Relaxed structures from a DFT study of interstitial W in HfZrO4 (Cmmm)

They can include metastable forms and reference structures, such as a clean host or a free molecule. Learned potentials proposed many of the starting structures, and made any amorphous part.

A periodic cell (Hf12O48WZr12, charge +3, atomic moments summing to 0.9 μB), relaxed in r2SCAN:
73
Lattice="6.855 -6.8707 0 -6.855 -6.8707 0 0 0 -9.7154" pbc="T T T"
Hf -6.828 -6.875 -9.698
O -2.142 -6.785 -9.697
Hf -0.138 -6.733 -9.681
Hf -3.323 -3.586 -9.681
O -1.318 -3.535 -9.697
Hf 3.369 -3.445 -9.697
O -1.396 -10.363 -9.622
O 4.793 -6.828 -9.623
O 3.436 -9.031 -8.152
O -0.04 -8.16 -8.152
O 0.08 -12.37 -8.129
Zr 0.028 -10.257 -8.088
O -3.432 -9.028 -8.085
Zr -3.486 -6.934 -8.08
Zr 3.371 -6.934 -8.087
O 0.039 -5.523 -8.076
O -3.5 -4.797 -8.076
O 3.317 -4.821 -8.128
Zr 0.025 -3.385 -8.081
O -0.029 -1.292 -8.085
Hf -0.03 -13.678 -6.489
O -1.31 -10.322 -6.49
O 1.353 -10.225 -6.489
O 2.043 -6.967 -6.49
O -4.819 -6.904 -6.489
O -2.112 -6.886 -6.49
Hf -0.042 -6.886 -6.49
O 4.706 -6.869 -6.489
Hf 3.426 -3.513 -6.489
Hf -3.417 -3.434 -6.489
O -1.346 -3.434 -6.489
O 1.36 -3.416 -6.489
O 0.078 -12.37 -4.851
Zr 0.025 -10.257 -4.893
O -3.43 -9.027 -4.894
Zr -3.484 -6.934 -4.898
Zr 3.369 -6.933 -4.891
O 0.04 -5.523 -4.902
O -3.498 -4.797 -4.903
O 3.315 -4.821 -4.85
Zr 0.026 -3.386 -4.897
O -0.027 -1.293 -4.894
O 3.436 -9.03 -4.827
O -0.041 -8.161 -4.827
O -1.397 -10.363 -3.357
O 4.793 -6.828 -3.357
Hf -6.828 -6.876 -3.282
O -2.142 -6.785 -3.281
Hf -0.137 -6.734 -3.298
Hf -3.322 -3.587 -3.299
O -1.318 -3.535 -3.281
Hf 3.369 -3.444 -3.281
O -4.787 -6.935 -3.236
O 1.328 -3.384 -3.235
O 1.375 -10.061 -3.069
O 2.021 -7.127 -3.069
O -0.075 -12.423 -1.632
Zr -0.351 -10.389 -1.632
O 3.71 -9.052 -1.632
O -3.353 -9.02 -1.631
W 1.698 -8.595 -1.632
O -0.314 -8.139 -1.632
Zr -3.453 -6.925 -1.631
Zr 3.747 -6.801 -1.632
O 0.032 -5.519 -1.632
O -3.493 -4.801 -1.632
O 3.471 -4.768 -1.632
Zr -0.007 -3.395 -1.631
O -0.106 -1.3 -1.632
O 1.374 -10.063 -0.195
O 2.021 -7.129 -0.196
O -4.788 -6.937 -0.027
O 1.328 -3.385 -0.027

A periodic cell (Hf12O48WZr12, charge +3, atomic moments summing to 2.7 μB), relaxed in r2SCAN:
73
Lattice="6.855 -6.8707 0 -6.855 -6.8707 0 0 0 -9.7154" pbc="T T T"
O -2.111 -6.796 -9.687
Hf -0.096 -6.775 -9.685
Hf -3.363 -3.545 -9.685
O -1.348 -3.526 -9.687
Hf 3.338 -3.39 -9.683
Hf 0.057 -0.06 -9.683
O -1.427 -10.357 -9.604
O 4.823 -6.835 -9.605
O 0.084 -12.394 -8.139
Zr 0.029 -10.281 -8.1
O -3.452 -9.003 -8.073
O 3.404 -9.015 -8.142
O -0.009 -8.175 -8.141
Zr -3.475 -6.903 -8.078
Zr 3.368 -6.911 -8.099
O 0.055 -5.545 -8.091
O -3.517 -4.775 -8.092
O 3.313 -4.796 -8.138
Zr 0.016 -3.416 -8.078
O -0.009 -1.317 -8.073
Hf -0.033 -13.679 -6.49
O -1.319 -10.328 -6.491
O 1.343 -10.252 -6.489
Hf 3.424 -10.292 -6.489
O -4.809 -6.881 -6.489
O -2.101 -6.862 -6.49
Hf -0.029 -6.899 -6.489
O 2.053 -6.939 -6.49
O 4.715 -6.862 -6.489
O -1.358 -3.458 -6.489
Hf 3.429 -3.511 -6.489
O 1.349 -3.438 -6.489
Zr 0.027 -10.28 -4.88
O -3.45 -9.002 -4.905
Zr -3.475 -6.903 -4.9
Zr 3.367 -6.91 -4.88
O 0.057 -5.544 -4.887
O -3.515 -4.775 -4.887
Zr 0.016 -3.417 -4.9
O -0.008 -1.317 -4.906
O 0.082 -12.394 -4.84
O 3.404 -9.015 -4.838
O -0.009 -8.175 -4.838
O 3.311 -4.796 -4.84
O -1.427 -10.356 -3.375
O 4.823 -6.833 -3.376
O -2.111 -6.795 -3.292
Hf -0.096 -6.775 -3.294
Hf -3.363 -3.545 -3.294
O -1.348 -3.525 -3.292
Hf 3.338 -3.39 -3.295
Hf 0.057 -0.06 -3.296
O -4.764 -6.92 -3.223
O 1.305 -3.399 -3.222
O 1.294 -10.121 -3.051
O 2.103 -7.073 -3.051
O -0.154 -12.483 -1.631
Zr -0.446 -10.493 -1.632
O -3.364 -8.989 -1.631
O 3.703 -8.98 -1.633
W 1.698 -8.595 -1.632
O -0.307 -8.211 -1.631
Zr -3.399 -6.892 -1.631
Zr 3.842 -6.698 -1.632
O 0.008 -5.549 -1.632
O -3.467 -4.771 -1.632
O 3.55 -4.708 -1.632
Zr -0.06 -3.429 -1.632
O -0.095 -1.331 -1.632
O 1.293 -10.118 -0.213
O 2.102 -7.07 -0.213
O -4.764 -6.921 -0.041
O 1.305 -3.399 -0.04

A periodic cell (Hf12O48WZr12, charge +5, atomic moments summing to 0.9 μB), relaxed in r2SCAN:
73
Lattice="6.855 -6.8707 0 -6.855 -6.8707 0 0 0 -9.7154" pbc="T T T"
Hf -6.807 -6.917 -9.673
O -2.133 -6.782 -9.709
O -1.326 -3.538 -9.709
Hf 3.349 -3.403 -9.673
O -1.399 -10.336 -9.633
O 4.796 -6.855 -9.632
Hf -0.157 -6.665 -9.65
Hf -3.302 -3.655 -9.649
O 0.077 -12.352 -8.153
O 3.423 -9.051 -8.174
O -0.027 -8.139 -8.174
O 3.32 -4.838 -8.152
Zr 0.006 -10.236 -8.076
O -3.428 -9.037 -8.061
Zr -3.475 -6.954 -8.067
Zr 3.39 -6.955 -8.075
O 0.056 -5.507 -8.059
O -3.517 -4.813 -8.059
Zr 0.015 -3.365 -8.067
O -0.032 -1.283 -8.061
Hf -0.009 -13.632 -6.49
O -1.313 -10.319 -6.49
Hf 3.424 -10.29 -6.489
O 1.335 -10.206 -6.49
O 2.061 -6.985 -6.489
O -4.813 -6.9 -6.489
O -2.099 -6.893 -6.489
Hf -0.028 -6.9 -6.49
O 4.708 -6.871 -6.489
Hf 3.405 -3.559 -6.489
O -1.36 -3.427 -6.489
O 1.354 -3.42 -6.489
Zr 0.005 -10.236 -4.905
O -3.427 -9.038 -4.917
Zr -3.475 -6.955 -4.911
Zr 3.391 -6.954 -4.903
O 0.057 -5.507 -4.92
O -3.516 -4.813 -4.92
Zr 0.015 -3.365 -4.91
O -0.031 -1.283 -4.917
O 0.075 -12.353 -4.826
O 3.422 -9.051 -4.804
O -0.027 -8.14 -4.805
O 3.319 -4.838 -4.826
O -1.4 -10.336 -3.348
O 4.795 -6.855 -3.345
O -2.133 -6.782 -3.27
Hf -0.158 -6.665 -3.331
Hf -3.302 -3.655 -3.33
O -1.327 -3.538 -3.27
Hf 3.349 -3.403 -3.305
Hf 0.047 -0.046 -3.306
O -4.78 -6.946 -3.244
O 1.321 -3.374 -3.244
O 1.37 -10.008 -3.007
O 2.025 -7.184 -3.006
O -0.109 -12.463 -1.632
Zr -0.43 -10.517 -1.633
O -3.354 -9.013 -1.631
O 3.572 -9.03 -1.631
W 1.697 -8.596 -1.633
O -0.178 -8.161 -1.632
Zr -3.471 -6.933 -1.631
Zr 3.824 -6.674 -1.63
O 0.042 -5.518 -1.633
O -3.502 -4.802 -1.631
O 3.506 -4.728 -1.632
Zr 0.012 -3.386 -1.632
O -0.104 -1.307 -1.632
O 1.37 -10.007 -0.258
O 2.026 -7.182 -0.257
O -4.78 -6.946 -0.019
O 1.321 -3.375 -0.019

A periodic cell (Hf12O48WZr12, charge +6), relaxed in r2SCAN:
73
Lattice="6.855 -6.8707 0 -6.855 -6.8707 0 0 0 -9.7154" pbc="T T T"
O -1.354 -10.287 -9.707
O 1.366 -10.257 -9.714
Hf 3.439 -10.252 -9.71
Hf -6.832 -6.862 -9.712
O -4.76 -6.86 -9.714
O 4.795 -6.934 -9.711
O -2.046 -6.826 -9.708
O 2.14 -6.834 -9.71
Hf 0.006 -6.69 -9.711
Hf 3.458 -3.529 -9.71
O 1.311 -3.405 -9.712
O -1.321 -3.322 -9.711
O -0.009 -8.122 -8.174
O -0.052 -12.343 -8.14
Zr -0.006 -10.209 -8.136
O -3.42 -8.994 -8.144
Zr -3.385 -6.909 -8.14
Zr 3.465 -6.913 -8.136
O -3.348 -4.774 -8.136
Zr 0.008 -3.323 -8.13
O 3.472 -9.014 -8.032
O -0.072 -5.441 -8.017
O 3.511 -4.798 -8.03
O -0.004 -1.228 -8.019
Hf 0.18 -13.499 -6.564
Hf -0.071 -6.939 -6.558
O 2.022 -6.924 -6.645
Hf -3.551 -3.613 -6.567
O 1.331 -10.354 -6.488
Hf -3.342 -10.216 -6.527
O -1.318 -10.214 -6.473
O -2.08 -6.861 -6.46
O -4.725 -6.75 -6.491
O 1.391 -3.38 -6.541
O 4.779 -7.157 -6.186
O -1.374 -3.056 -6.161
O -0.04 -12.378 -4.852
Zr -0.022 -10.244 -4.853
O -3.462 -8.954 -4.856
O 0.071 -8.161 -4.854
Zr -3.384 -6.879 -4.859
Zr 2.752 -6.545 -4.863
O 0.448 -5.653 -4.855
O -3.36 -4.731 -4.851
O 3.345 -4.691 -4.855
Zr 0.412 -3.665 -4.856
O 0.116 -1.274 -4.853
O 3.285 -8.923 -4.847
W 5.107 -8.471 -4.847
O 4.79 -7.167 -3.507
O -1.373 -3.058 -3.533
O -2.079 -6.86 -3.252
O 1.324 -10.36 -3.215
Hf -3.348 -10.215 -3.183
O -1.322 -10.212 -3.236
O -4.718 -6.753 -3.216
O 1.387 -3.38 -3.169
Hf 0.178 -13.498 -3.141
Hf -0.068 -6.941 -3.148
O 2.029 -6.926 -3.073
Hf -3.563 -3.614 -3.14
O 3.471 -9.015 -1.674
O -0.071 -5.444 -1.691
O 3.511 -4.798 -1.676
O -0.001 -1.231 -1.684
O -0.061 -12.344 -1.564
Zr -0.016 -10.212 -1.569
O -3.414 -8.996 -1.563
Zr -3.376 -6.913 -1.565
Zr 3.459 -6.91 -1.566
O -3.347 -4.774 -1.569
Zr 0 -3.322 -1.582
O -0.013 -8.123 -1.533

A periodic cell (Hf12O48WZr12, charge +5, atomic moments summing to 0.9 μB), relaxed in r2SCAN:
73
Lattice="6.855 -6.8707 0 -6.855 -6.8707 0 0 0 -9.7154" pbc="T T T"
Hf 3.35 -10.309 -9.672
Hf -6.777 -6.911 -9.658
O -4.72 -6.864 -9.659
Hf 0.083 -6.89 -9.673
O 1.299 -3.469 -9.659
Hf 3.356 -3.421 -9.659
O -1.395 -10.258 -9.642
O 4.83 -6.946 -9.642
O 0.033 -12.431 -8.087
Zr 0.052 -10.323 -8.087
O -3.464 -8.971 -8.087
O 3.318 -8.993 -8.086
O 0.116 -8.207 -8.087
Zr -3.293 -6.893 -8.087
Zr 3.384 -6.879 -8.086
O 0.018 -5.608 -8.086
O 3.402 -4.771 -8.086
O -3.438 -4.725 -8.087
Zr -0.129 -3.437 -8.085
O 0.043 -1.361 -8.086
O -1.395 -10.256 -6.531
Hf 3.351 -10.31 -6.502
Hf -6.777 -6.91 -6.515
O -4.72 -6.862 -6.513
Hf 0.083 -6.892 -6.499
O 4.83 -6.944 -6.531
O 1.299 -3.467 -6.514
Hf 3.356 -3.42 -6.514
O 1.282 -10.326 -6.389
O -2 -6.979 -6.422
O 2.152 -6.879 -6.389
O -1.421 -3.351 -6.422
O -0.087 -12.473 -4.859
Zr -0.234 -10.48 -4.929
O -3.487 -8.998 -4.851
Zr -3.464 -6.94 -4.896
Zr 3.668 -6.719 -4.932
O -0.011 -5.531 -4.932
O -3.408 -4.798 -4.932
O 3.518 -4.728 -4.858
Zr 0.043 -3.389 -4.897
O 0.066 -1.331 -4.852
O 3.134 -8.956 -4.6
O 0.297 -8.246 -4.6
O 1.291 -10.476 -3.228
O -1.39 -10.249 -3.229
W 1.716 -8.602 -3.23
O 4.823 -6.955 -3.229
O -4.751 -6.814 -3.229
O -2.117 -6.779 -3.229
O 2.145 -6.728 -3.229
Hf -0.184 -6.516 -3.23
Hf -3.236 -3.819 -3.228
O -1.304 -3.551 -3.229
O 1.329 -3.514 -3.228
Hf 3.371 -3.398 -3.229
Hf 0.062 -0.062 -3.229
O 3.137 -8.958 -1.857
O 0.3 -8.247 -1.859
O -0.085 -12.474 -1.599
O -3.487 -8.999 -1.606
Zr -3.464 -6.941 -1.562
O 3.519 -4.729 -1.599
Zr 0.042 -3.39 -1.561
O 0.067 -1.331 -1.607
Zr -0.234 -10.481 -1.529
Zr 3.668 -6.721 -1.527
O -0.012 -5.532 -1.527
O -3.409 -4.799 -1.524
O 1.282 -10.323 -0.07
O 2.153 -6.877 -0.069
O -2 -6.979 -0.035
O -1.421 -3.352 -0.035

A periodic cell (Hf12O48WZr12, charge +3, atomic moments summing to 0.9 μB), relaxed in r2SCAN:
73
Lattice="6.855 -6.8707 0 -6.855 -6.8707 0 0 0 -9.7154" pbc="T T T"
O 1.414 -10.4 -9.697
O -2.108 -6.873 -9.674
O 2.039 -6.748 -9.697
O -1.294 -3.41 -9.674
O 3.384 -8.925 -8.2
O 0.071 -8.22 -8.197
O -0.043 -12.412 -8.086
Zr 0.012 -10.344 -8.127
O -3.502 -9.008 -8.123
Zr -3.546 -6.975 -8.136
Zr 3.445 -6.804 -8.128
O 3.498 -4.737 -8.088
Zr 0.153 -3.296 -8.143
O 0.091 -1.27 -8.123
O -0.243 -5.511 -7.906
O -3.173 -4.759 -7.914
Hf -3.371 -10.306 -6.479
O -1.309 -10.214 -6.48
O 1.357 -10.231 -6.477
Hf 3.358 -9.958 -6.481
O -2.105 -7.183 -6.478
Hf 0.092 -7.191 -6.478
O 2.096 -6.918 -6.478
O 4.762 -6.936 -6.479
O -4.792 -6.8 -6.477
Hf 6.826 -6.843 -6.477
W -1.706 -5.143 -6.48
O 1.391 -3.482 -6.48
O -1.297 -3.108 -6.482
O -0.233 -5.516 -5.048
O -3.167 -4.765 -5.05
O -0.043 -12.412 -4.867
O 3.498 -4.74 -4.871
Zr 0.005 -10.345 -4.832
O -3.497 -9.01 -4.835
O 3.387 -8.929 -4.76
O 0.068 -8.222 -4.759
Zr -3.55 -6.983 -4.815
Zr 3.445 -6.806 -4.83
Zr 0.144 -3.304 -4.823
O 0.091 -1.272 -4.836
O 1.413 -10.397 -3.263
O -2.108 -6.87 -3.283
O 2.039 -6.752 -3.262
O -1.296 -3.409 -3.285
Hf -3.371 -10.323 -3.211
O -1.3 -10.282 -3.215
O 4.752 -6.871 -3.215
O -4.792 -6.809 -3.209
Hf -0.041 -6.84 -3.217
Hf 6.819 -6.833 -3.21
O 1.385 -3.476 -3.213
Hf -3.365 -3.441 -3.216
O -0.017 -12.383 -1.623
Zr 0.085 -10.294 -1.622
O -3.407 -8.979 -1.623
O 3.437 -9.014 -1.621
O 0.018 -8.136 -1.62
Zr -3.402 -6.872 -1.621
Zr 3.368 -6.859 -1.62
O -0.071 -5.522 -1.621
O -3.332 -4.759 -1.622
O 3.47 -4.767 -1.622
Zr -0.006 -3.408 -1.624
O 0.004 -1.302 -1.619
Hf -0.032 -13.696 -0.033
Hf -3.368 -10.321 -0.033
O -1.3 -10.279 -0.026
O 4.753 -6.867 -0.027
O -4.789 -6.805 -0.031
Hf -0.039 -6.838 -0.023
O 1.386 -3.477 -0.035
Hf -3.363 -3.446 -0.02

A periodic cell (Hf12O48WZr12, charge +2, atomic moments summing to 1.9 μB), relaxed in r2SCAN:
73
Lattice="6.855 -6.8707 0 -6.855 -6.8707 0 0 0 -9.7154" pbc="T T T"
O 0.017 -12.44 -8.083
Zr -0.049 -10.334 -8.115
O -3.376 -8.967 -8.128
O 3.515 -8.948 -8.093
O -0.099 -8.222 -8.094
Zr -3.399 -6.84 -8.131
Zr 3.464 -6.837 -8.12
O -0.003 -5.564 -8.129
O -3.433 -4.74 -8.13
O 3.398 -4.734 -8.083
Zr -0.04 -3.461 -8.129
O -0.06 -1.334 -8.129
O 1.39 -10.245 -6.593
O 2.029 -6.929 -6.592
Hf -3.509 -10.211 -6.527
O -4.751 -6.952 -6.523
Hf -0.053 -6.851 -6.515
O -2.1 -6.826 -6.469
Hf -3.384 -3.451 -6.516
O -1.338 -3.475 -6.469
O 1.316 -3.346 -6.525
Hf 0.075 -0.092 -6.524
O -1.355 -10.5 -6.36
O 4.773 -6.672 -6.36
O 0.321 -12.434 -4.87
Zr 0.313 -10.207 -4.871
O -3.393 -8.968 -4.87
O 3.363 -9.006 -4.87
O 0.052 -8.168 -4.87
Zr 3.108 -6.963 -4.868
Zr -3.455 -6.848 -4.869
O 0.065 -5.554 -4.87
W 5.132 -5.149 -4.871
O -3.501 -4.747 -4.869
O 3.088 -4.738 -4.867
Zr 0.022 -3.455 -4.87
O -0.044 -1.334 -4.87
O -1.353 -10.5 -3.382
O 4.774 -6.672 -3.382
O -2.099 -6.827 -3.269
O -1.336 -3.474 -3.271
Hf -3.509 -10.212 -3.214
O -4.754 -6.953 -3.217
Hf -0.052 -6.852 -3.223
Hf -3.381 -3.451 -3.224
O 1.315 -3.347 -3.216
Hf 0.072 -0.093 -3.214
O 1.391 -10.244 -3.149
O 2.029 -6.929 -3.147
O 0.02 -12.44 -1.658
O 3.399 -4.733 -1.657
Zr -0.046 -10.337 -1.623
O -3.381 -8.966 -1.611
O 3.516 -8.949 -1.646
O -0.095 -8.225 -1.647
Zr -3.402 -6.84 -1.611
Zr 3.463 -6.839 -1.62
O -0.003 -5.562 -1.611
O -3.435 -4.738 -1.61
Zr -0.037 -3.462 -1.607
O -0.06 -1.336 -1.612
O -1.37 -10.369 -0.014
O 1.302 -10.289 -0.012
Hf 3.403 -10.256 -0.01
Hf -6.837 -6.853 -0.013
O -4.766 -6.879 -0.012
O -2.065 -6.853 -0.014
Hf 0.012 -6.917 -0.014
O 2.113 -6.884 -0.014
O 4.789 -6.803 -0.012
O -1.374 -3.45 -0.012
O 1.329 -3.423 -0.011
Hf 3.399 -3.449 -0.014

A periodic cell (Hf12O48WZr12, charge +2), relaxed in r2SCAN:
73
Lattice="6.855 -6.8707 0 -6.855 -6.8707 0 0 0 -9.7154" pbc="T T T"
O -0.002 -12.419 -8.096
Zr -0.042 -10.318 -8.125
O -3.362 -8.988 -8.112
O 3.525 -8.957 -8.089
O -0.11 -8.215 -8.089
Zr -3.405 -6.868 -8.127
Zr 3.458 -6.854 -8.128
O -0.009 -5.552 -8.132
O -3.427 -4.751 -8.132
O 3.418 -4.754 -8.095
Zr -0.034 -3.435 -8.128
O -0.072 -1.314 -8.114
O 1.405 -10.243 -6.613
O 2.013 -6.929 -6.612
O -4.758 -6.96 -6.532
Hf -6.797 -6.896 -6.509
O -2.109 -6.828 -6.46
Hf -0.072 -6.835 -6.516
Hf -3.365 -3.467 -6.517
O -1.328 -3.473 -6.461
Hf 3.359 -3.408 -6.508
O 1.32 -3.342 -6.534
O -1.324 -10.523 -6.305
O 4.743 -6.651 -6.306
O 0.387 -12.423 -4.872
Zr 0.382 -10.208 -4.87
O -3.382 -8.997 -4.87
O 3.336 -9.006 -4.87
O 0.082 -8.167 -4.87
Zr 3.038 -6.964 -4.87
Zr -3.483 -6.88 -4.87
O 0.074 -5.546 -4.869
W 5.135 -5.15 -4.87
O -3.511 -4.756 -4.87
O 3.026 -4.75 -4.867
Zr 0.047 -3.422 -4.87
O -0.055 -1.305 -4.87
O -1.325 -10.521 -3.436
O 4.743 -6.649 -3.435
O -2.109 -6.829 -3.279
O -1.328 -3.474 -3.279
O -4.758 -6.96 -3.207
Hf -6.797 -6.896 -3.231
Hf -0.072 -6.835 -3.222
Hf -3.365 -3.467 -3.224
Hf 3.36 -3.406 -3.231
O 1.32 -3.341 -3.207
O 1.406 -10.243 -3.128
O 2.013 -6.93 -3.127
O 3.528 -8.958 -1.651
O -0.108 -8.216 -1.65
O -0.001 -12.418 -1.645
Zr -0.04 -10.319 -1.614
O -3.366 -8.987 -1.626
Zr -3.405 -6.867 -1.614
Zr 3.459 -6.854 -1.612
O -0.01 -5.551 -1.608
O 3.419 -4.754 -1.644
O -3.429 -4.749 -1.608
Zr -0.032 -3.434 -1.612
O -0.075 -1.314 -1.627
O -1.364 -10.353 -0.013
O 1.305 -10.274 -0.012
Hf 3.417 -10.271 -0.011
Hf -6.842 -6.867 -0.013
O -4.771 -6.893 -0.012
O -2.069 -6.864 -0.013
Hf 0 -6.901 -0.012
O 2.112 -6.899 -0.013
O 4.783 -6.819 -0.011
O -1.369 -3.438 -0.013
O 1.334 -3.408 -0.012
Hf 3.403 -3.434 -0.012

A periodic cell (Hf12O48WZr12, charge -4), relaxed in r2SCAN:
73
Lattice="6.855 -6.8707 0 -6.855 -6.8707 0 0 0 -9.7154" pbc="T T T"
O 2.063 -6.89 -9.71
O -2.092 -6.824 -9.695
O 1.348 -10.328 -9.634
O -1.319 -3.311 -9.516
O -0.066 -12.461 -8.109
Zr -0.062 -10.351 -8.113
O -3.536 -9.004 -8.111
O 3.419 -8.987 -8.106
O -0.077 -8.227 -8.11
Zr -3.438 -6.884 -8.112
Zr 3.427 -6.869 -8.111
O 0.034 -5.581 -8.113
O -3.427 -4.774 -8.107
O 3.36 -4.773 -8.11
Zr 0.172 -3.435 -8.112
O 0.174 -1.317 -8.115
O -1.323 -3.312 -6.71
O 1.341 -10.315 -6.59
O -1.394 -10.409 -6.495
Hf -0.042 -6.919 -6.497
O 2.063 -6.89 -6.512
O 4.761 -6.863 -6.491
O -2.09 -6.816 -6.528
O -4.778 -6.745 -6.488
Hf -3.427 -3.459 -6.474
Hf 0.018 -0.025 -6.483
O 1.312 -3.578 -6.387
Hf 3.408 -3.438 -6.43
O -0.007 -1.509 -5.089
O 3.379 -8.967 -4.951
O -0.036 -8.265 -4.961
O -3.464 -8.947 -4.918
Zr 3.374 -6.869 -4.882
O -2.448 -4.557 -4.898
Zr -0.3 -3.65 -4.934
Zr 0.075 -10.451 -4.822
Zr -3.45 -6.586 -4.799
O 0.045 -5.679 -4.819
O 3.396 -4.765 -4.825
O -0.074 -12.664 -4.733
W 1.502 -12.077 -3.267
O -1.391 -10.27 -3.254
Hf -3.546 -10.154 -3.252
O 1.381 -9.884 -3.26
O -4.908 -7.258 -3.254
Hf -0.024 -7.136 -3.255
O -2.066 -6.974 -3.253
O 4.703 -7.023 -3.252
O 2.059 -6.945 -3.255
O -1.257 -2.853 -3.25
Hf -0.187 -0.698 -3.251
Hf -3.387 -3.473 -3.247
O 1.225 -3.458 -3.241
O -0.066 -12.669 -1.785
Zr 0.09 -10.456 -1.689
Zr -3.453 -6.581 -1.714
O 0.041 -5.685 -1.687
O 3.398 -4.766 -1.681
O 3.372 -8.97 -1.551
O -3.463 -8.948 -1.587
Zr 3.369 -6.869 -1.626
O -2.462 -4.561 -1.602
Zr -0.276 -3.652 -1.58
O -0.026 -8.268 -1.549
O -0.006 -1.507 -1.415
O 1.317 -3.578 -0.119
Hf 3.415 -3.438 -0.075
O -1.39 -10.413 -0.015
Hf -0.045 -6.924 -0.011
O 4.761 -6.863 -0.018
O -4.777 -6.732 -0.023
Hf -3.412 -3.449 -0.01
Hf 0.018 -0.021 -0.023

A periodic cell (Hf24O96WZr24, charge +4, atomic moments summing to 1.8 μB), relaxed in r2SCAN:
145
Lattice="-13.71 0 0 -6.855 -6.8707 9.7154 -6.855 6.8707 9.7154" pbc="T T T"
Hf -13.651 -0.011 0.022
O -2.037 0.022 0.115
Zr -10.326 -0.003 1.658
Zr -3.454 -0.043 1.673
O -15.814 0.006 3.213
Hf -13.711 0.04 3.236
O -8.941 0.003 3.232
O -4.781 -0.039 3.247
O -11.639 -0.007 3.262
Hf -6.864 -0.009 3.273
O -10.263 -2.131 4.842
O -13.728 -1.304 4.842
O -10.328 2.092 4.837
Zr -13.716 -3.398 4.864
Zr -6.842 -3.431 4.888
O -17.132 -2.116 4.871
O -6.86 -1.32 4.87
Zr -17.15 -0.005 4.888
Zr -10.275 -0.038 4.864
O -6.828 1.327 4.853
O -13.652 1.362 4.89
O -3.467 2.104 4.856
Hf -10.158 3.314 6.414
O -15.1 3.414 6.362
O -8.171 3.387 6.444
O -15.057 -3.467 6.471
Hf -17.145 -3.447 6.488
O -12.37 -3.411 6.483
Hf -10.299 -3.402 6.452
O -8.215 -3.441 6.462
O -5.518 -3.448 6.501
O -15.777 0.006 6.462
Hf -13.693 -0.034 6.452
O -11.622 -0.024 6.482
O -8.934 0.032 6.471
Hf -6.847 0.011 6.487
O -4.763 0.013 6.501
Hf -17.195 3.446 6.454
O -5.516 3.455 6.498
O -12.349 3.706 6.712
O -6.989 -5.571 8.096
O -13.693 -5.545 8.096
O -17.14 -4.771 8.096
O -10.271 -4.747 8.096
Zr -13.725 -3.411 8.096
Zr -6.89 -3.427 8.096
O -17.112 -2.117 8.096
O -10.268 -2.117 8.096
O -13.724 -1.318 8.096
O -6.88 -1.319 8.096
Zr -17.101 -0.009 8.096
Zr -10.267 -0.025 8.096
O -13.721 1.311 8.096
O -6.852 1.336 8.096
O -17.001 2.136 8.096
O -10.299 2.109 8.096
Zr -14.141 3.248 8.096
Zr -6.859 3.435 8.096
O -10.021 4.744 8.097
O -17.067 4.753 8.096
W -11.996 5.152 8.096
O -13.971 5.562 8.096
O -6.924 5.553 8.096
O -12.349 3.706 9.481
O -11.643 6.599 9.48
O -15.821 -6.822 9.748
O -15.057 -3.467 9.721
O -19.228 -3.448 9.691
Hf -17.145 -3.447 9.705
O -12.37 -3.411 9.71
Hf -10.299 -3.402 9.74
O -8.215 -3.441 9.73
O -18.474 0.013 9.691
O -15.777 0.006 9.731
Hf -13.692 -0.034 9.741
O -11.622 -0.024 9.709
O -8.935 0.032 9.721
Hf -6.847 0.011 9.704
Hf -17.195 3.446 9.738
O -8.171 3.386 9.748
O -19.226 3.455 9.694
O -18.476 6.85 9.694
Hf -13.834 -6.75 9.778
Hf -10.158 3.314 9.778
O -15.1 3.414 9.831
O -20.525 -5.539 11.336
O -17.164 -4.762 11.339
O -10.34 -4.798 11.301
Zr -20.552 -3.431 11.304
Zr -13.717 -3.398 11.328
O -17.131 -2.115 11.322
O -10.264 -2.131 11.35
O -20.57 -1.32 11.321
O -13.729 -1.304 11.35
Zr -17.15 -0.005 11.304
Zr -10.275 -0.038 11.328
O -20.538 1.327 11.339
O -13.651 1.362 11.302
O -17.176 2.104 11.336
O -10.292 4.726 11.304
O -13.699 5.579 11.304
O -13.664 -5.528 11.355
O -10.327 2.092 11.355
Zr -20.521 3.438 11.373
Zr -13.682 3.478 11.388
O -17.16 4.75 11.355
O -20.542 5.556 11.355
O -19.211 -3.396 12.945
Hf -17.128 -3.427 12.919
O -12.353 -3.428 12.93
Hf -20.574 -0.008 12.919
O -18.491 -0.039 12.945
O -11.638 -0.007 12.931
O -21.905 3.433 12.948
O -15.032 3.429 12.928
Hf -10.281 -3.476 12.955
O -21.888 -3.442 12.98
O -15.051 -3.438 12.96
O -22.651 0.002 12.96
O -15.814 0.007 12.98
Hf -13.711 0.04 12.956
O -19.208 3.442 12.977
Hf -17.136 3.395 12.952
Hf -10.272 3.444 12.989
O -12.355 3.475 12.963
Zr -20.538 -3.392 14.519
Zr -13.666 -3.432 14.535
Zr -17.164 -0.043 14.519
Zr -10.325 -0.004 14.535
O -17.148 -2.144 14.604
O -10.304 -2.121 14.553
O -20.554 -1.292 14.604
O -13.686 -1.314 14.553
O -20.519 1.343 14.553
O -13.671 1.332 14.572
O -17.196 2.073 14.606
O -10.309 2.109 14.569
O -15.747 0.022 16.077
Hf -20.688 0.121 16.13
O -22.675 0.049 16.16
Hf -13.651 -0.011 16.17
O -11.62 -0.02 16.213
O -18.498 -0.271 16.427
Zr -23.988 0.001 17.811
Zr -16.706 0.187 17.811
